Relaxed structures: Na2AgAsS4

In Na2AgAsS4, every As atom was replaced by P or Bi. Each began in the structure of Na2AgAsS4, and the atoms and the lattice relaxed within its symmetry.

Na2AgAsS4 (I-4), relaxed in PBEsol (GPAW):
{"group": "I-4", "cell": {"a": 7.031, "c": 7.332}, "sites": [["Ag", "2b", 0, 0, 0.5], ["As", "2c", 0, 0.5, 0.25], ["Na", "2a", 0, 0, 0], ["Na", "2d", 0, 0.5, 0.75], ["S", "8g", 0.1669, 0.3038, 0.4197]]}

Na2AgAsS4 (I-4), relaxed in LDA (SIESTA):
{"group": "I-4", "cell": {"a": 6.991, "c": 7.052}, "sites": [["Ag", "2b", 0, 0, 0.5], ["As", "2c", 0, 0.5, 0.25], ["Na", "2a", 0, 0, 0], ["Na", "2d", 0, 0.5, 0.75], ["S", "8g", 0.1722, 0.3027, 0.4264]]}

Na2AgPS4 (I-4), relaxed in PBEsol (GPAW):
{"group": "I-4", "cell": {"a": 6.93, "c": 7.227}, "sites": [["Ag", "2b", 0, 0, 0.5], ["Na", "2a", 0, 0, 0], ["Na", "2d", 0, 0.5, 0.75], ["P", "2c", 0, 0.5, 0.25], ["S", "8g", 0.1603, 0.3125, 0.4101]]}

Na2AgPS4 (I-4), relaxed in r2SCAN (VASP):
{"group": "I-4", "cell": {"a": 6.979, "c": 7.245}, "sites": [["Ag", "2b", 0, 0, 0.5], ["Na", "2a", 0, 0, 0], ["Na", "2d", 0, 0.5, 0.75], ["P", "2c", 0, 0.5, 0.25], ["S", "8g", 0.1609, 0.3185, 0.4097]]}

Na2AgPS4 (I-4), relaxed in LDA (SIESTA):
{"group": "I-4", "cell": {"a": 6.879, "c": 6.925}, "sites": [["Ag", "2b", 0, 0, 0.5], ["Na", "2a", 0, 0, 0], ["Na", "2d", 0, 0.5, 0.75], ["P", "2c", 0, 0.5, 0.25], ["S", "8g", 0.165, 0.3127, 0.4152]]}

Na2AgPS4 (I-4), held on the lattice of Na2AgAsS4, relaxed in HSE06 (VASP):
{"group": "I-4", "cell": {"a": 7.109, "c": 7.433}, "sites": [["Ag", "2b", 0, 0, 0.5], ["Na", "2a", 0, 0, 0], ["Na", "2d", 0, 0.5, 0.75], ["P", "2c", 0, 0.5, 0.25], ["S", "8g", 0.1553, 0.3211, 0.4072]]}

Na2AgPS4 (I-4), held on the lattice of Na2AgAsS4, relaxed in PBEsol (GPAW):
{"group": "I-4", "cell": {"a": 7.031, "c": 7.328}, "sites": [["Ag", "2b", 0, 0, 0.5], ["Na", "2a", 0, 0, 0], ["Na", "2d", 0, 0.5, 0.75], ["P", "2c", 0, 0.5, 0.25], ["S", "8g", 0.1556, 0.3131, 0.4094]]}

Na2AgPS4 (I-4), held on the lattice of Na2AgAsS4, relaxed in r2SCAN (VASP):
{"group": "I-4", "cell": {"a": 7.076, "c": 7.379}, "sites": [["Ag", "2b", 0, 0, 0.5], ["Na", "2a", 0, 0, 0], ["Na", "2d", 0, 0.5, 0.75], ["P", "2c", 0, 0.5, 0.25], ["S", "8g", 0.1569, 0.3193, 0.4083]]}

Na2AgPS4 (I-4), held on the lattice of Na2AgAsS4, relaxed in LDA (SIESTA):
{"group": "I-4", "cell": {"a": 6.991, "c": 7.052}, "sites": [["Ag", "2b", 0, 0, 0.5], ["Na", "2a", 0, 0, 0], ["Na", "2d", 0, 0.5, 0.75], ["P", "2c", 0, 0.5, 0.25], ["S", "8g", 0.1595, 0.3132, 0.4144]]}
